Relaxed structures: Ti5SnN6

One point defect at a time was put into Ti5SnN6: N vacancy (next to 2 Sn and 4 Ti); Sn-on-Ti antisite (site 2 of 3); Ti vacancy (site 3 of 3). The perfect cell has 24 atoms. Its lattice was held, and the atoms relaxed.

A neutral N vacancy (next to 2 Sn and 4 Ti) in Ti5SnN6 (C2/m), 24-atom cell, relaxed in PBE:
23
Lattice="0 6.0994 0 1.7963 3.0497 -5.0878 -7.9304 -1.5249 0.0544" pbc="T T T"
Ti -3.383 4.566 -5.051
Ti -0.98 3.057 -5.018
Ti -0.942 6.092 -4.963
N -5.318 1.527 -3.819
N -2.632 3.049 -3.759
N -2.631 6.1 -3.796
N -0.022 4.53 -3.671
N -5.194 4.571 -3.67
N -0.024 7.671 -3.672
Ti -1.862 1.467 -2.592
Ti -1.85 4.63 -2.588
Ti -6.95 1.524 -2.53
Ti -6.929 4.571 -2.487
Ti -4.277 3.059 -2.441
Ti -4.313 6.092 -2.445
N -0.913 6.102 -1.372
N -6.066 -0.027 -1.254
N -6.066 3.076 -1.258
N -3.484 1.532 -1.228
N -3.475 4.569 -1.221
Sn -0.106 1.605 -0.131
Sn -0.106 4.497 -0.129
Ti -5.203 4.581 0.002

A neutral Sn-on-Ti antisite (site 2 of 3) in Ti5SnN6 (C2/m), 24-atom cell, relaxed in PBE:
24
Lattice="0 6.0994 0 1.7963 3.0497 -5.0878 -7.9304 -1.5249 0.0544" pbc="T T T"
Ti -0.908 3.034 -5
Ti -3.33 4.558 -5.024
Ti -0.934 6.12 -4.963
Ti -3.329 7.645 -5.033
N -2.643 3.052 -3.762
N 0.024 4.578 -3.795
N -2.665 6.104 -3.781
N 0.023 7.627 -3.842
N -5.259 1.499 -3.749
N -5.256 4.595 -3.738
Ti -1.761 1.491 -2.632
Ti 0.774 2.974 -2.589
Ti -1.788 4.613 -2.635
Ti 0.772 6.176 -2.577
Sn -4.41 3.04 -2.464
Ti -4.274 6.095 -2.421
N -0.883 3.051 -1.293
N -3.477 4.572 -1.25
N -0.899 6.099 -1.282
N -6.129 0.001 -1.233
N -3.477 1.522 -1.234
N -6.157 3.049 -1.238
Sn 0.001 1.527 -0.02
Sn -7.896 3.046 0.013

A neutral Ti vacancy (site 3 of 3) in Ti5SnN6 (C2/m), 24-atom cell, relaxed in PBE:
23
Lattice="0 6.0994 0 1.7963 3.0497 -5.0878 -7.9304 -1.5249 0.0544" pbc="T T T"
Ti -0.94 3.055 -5.038
Ti -3.359 7.629 -5.033
N -5.108 1.527 -3.833
N -2.623 3.062 -3.77
N -0.059 4.656 -3.846
N -2.634 6.087 -3.753
N -0.059 7.543 -3.848
N -5.248 4.574 -3.699
Ti -1.76 1.554 -2.599
Ti -1.761 4.55 -2.61
Ti 0.898 6.099 -2.544
Ti -4.374 3.02 -2.435
Ti -4.373 6.124 -2.423
N -3.511 1.512 -1.263
N -3.501 4.587 -1.28
N -0.886 6.1 -1.335
N -6.075 -0.081 -1.188
N -1.026 3.048 -1.2
N -6.075 3.131 -1.186
Ti -5.194 1.52 0.005
Sn 0 1.525 0
Ti -2.775 3.045 -0.001
Sn 0 4.575 0
